Computed properties of ScCuV2O7 (C2)

This crystal was derived from ScAgV2O7 (C2) by replacing Ag by Cu.

Structure relaxed by HSE06 in the program VASP. Also run on that structure: local-orbital PBEsol+U (SIESTA; U = 5.5 eV on Cu 3d, U = 3.5 eV on V 3d). Relaxed separately: r2SCAN (VASP).

Computing times, on virtual CPUs of a shared Intel Xeon server
Method | k-points | One run
HSE06 (VASP) | 3×3×3 | not given
r2SCAN (VASP) | 5×5×5 | not given
PBEsol+U (SIESTA) | 5×5×5 | 94 s on 4 CPUs
mBJ (VASP) | 5×5×5 | not given
r2SCAN-L (VASP) | 5×5×5 | not given
DD-r2SCANH (VASP) | 3×3×3 | not given
One run is the wall time to compute the 11-atom cell from scratch, at fixed geometry with those k-points, plus any analysis of its bands, orbitals and charges, which differs between methods. One run of DD-r2SCANH (VASP) leaves out the run for its permittivity. Semilocal runs correct the energies, forces and stresses of HSE06 (VASP) for a coarse k-mesh, and a single run's time leaves them out.

A machine-learned potential finds that this structure, once disturbed, distorts and gains at least 10 meV per atom. The HSE06 k-mesh is coarse, which can put its gap about 0.05 eV off.

Property | HSE06 | r2SCAN | PBEsol+U
Band gap (eV) | 2.23 | 0.82 | 1.65
Formation energy (eV/atom) | −2.502 | −2.597 | n/a
Volume per atom (Å³) | 13.05 | 12.67 | n/a
Harmonic-mean hole mass (m_e) | n/a | n/a | 5.28

In HSE06 the gap is indirect. r2SCAN-L in the program VASP disagrees on the harmonic-mean hole mass, giving 3.60 m_e.

At 0 K, the machine-learned potential PET-OMat-S+D3(BJ) finds no imaginary vibration at the zone centre.

data_ScCuV2O7
_symmetry_space_group_name_H-M 'C2'
_symmetry_Int_Tables_number 5
_cell_length_a 7.068
_cell_length_b 8.414
_cell_length_c 5.013
_cell_angle_alpha 90
_cell_angle_beta 105.71
_cell_angle_gamma 90
loop_
_atom_site_label
_atom_site_fract_x
_atom_site_fract_y
_atom_site_fract_z
O1 0 0.2024 0.5
O2 0.1108 0.792 0.2908
O3 0.1634 0.4426 0.2536
O4 0.2548 0.1304 0.1795
Sc1 0 0.6145 0
V1 0.2105 0.2671 0.4072
Cu1 0 0.9935 0

Sc has 6 O at 2.06 to 2.16 Å; V has 4 O at 1.66 to 1.76 Å; Cu has 4 O at 2.12 to 2.23 Å.